Computed properties of Nb5V3Au4 (P1)

This crystal was derived from V2Au (C2/m) by replacing 62.5% of the V by Nb in an ordered pattern.

r2SCAN: meta-GGA DFT (our DFT code), gave the structure
HSE06: hybrid DFT (our DFT code), relaxed for itself
PBEsol: plane-wave DFT (our DFT code), relaxed for itself

Computing times, on virtual CPUs of a shared AMD EPYC server
Method | k-points | One run
r2SCAN (our DFT code) | 7×6×5 | 2.8 min on 2 CPUs
PBEsol (our DFT code) | 7×6×5 | 3.1 min on 1 CPU
OFR2 (VASP) | 7×6×5 | not given
r2SCAN+D3(BJ)-ATM+SOC (our DFT code) | 7×6×5 | 2.4 min on 6 CPUs
HSE06 (our DFT code) | 7×6×5 | 2.4 min on 8 CPUs
HISS (our DFT code) | 7×6×5 | 3.2 min on 8 CPUs
One run is the wall time to compute the 12-atom cell from scratch, at fixed geometry with those k-points, plus any analysis of its bands, orbitals and charges, which differs between methods.

HSE06 tends to make a metal's bands too wide and its moments too large, so a GGA is often nearer to measurement. The density of states is a broadened average over interpolated bands, and can be 20% or more from the value at the Fermi level itself.

The crystal is triclinic (P1). Its primitive cell in extended XYZ format, in Å:
12
Lattice="1.4484 1.6818 4.6675 -0.0001 6.7337 -0.0024 -4.9177 -1.6851 4.6806" pbc="T T T"
Nb -3.469 4.997 4.568
Nb -3.426 1.732 4.57
Nb -0.061 1.649 4.823
Nb 0.017 5.089 4.798
Nb -3.502 1.678 7.792
V 0.071 5.097 1.493
V 0.044 1.633 1.491
V -3.579 5.048 7.848
Au -1.941 6.646 6.255
Au -1.88 3.449 6.288
Au -1.59 -0.02 3.083
Au -1.501 3.385 3.067

Property | r2SCAN | HSE06 | PBEsol
Formation energy (eV/atom) | −0.051 | −0.046 | −0.050
Volume per atom (Å³) | 16.69 | 16.59 | 16.28
Bulk modulus (GPa) | n/a | n/a | 187
Density of states within 0.4 eV of E_F (states/eV per atom) | 0.90 | 0.64 | 0.95
Shear modulus (GPa) | n/a | n/a | 45
Debye temperature from elasticity (K) | n/a | n/a | 259

It has no band gap in r2SCAN, and the states at the Fermi level are mainly Nb d and V d. It has none in HSE06 or HISS either.

At 0 K, r2SCAN finds no imaginary vibration at the zone centre.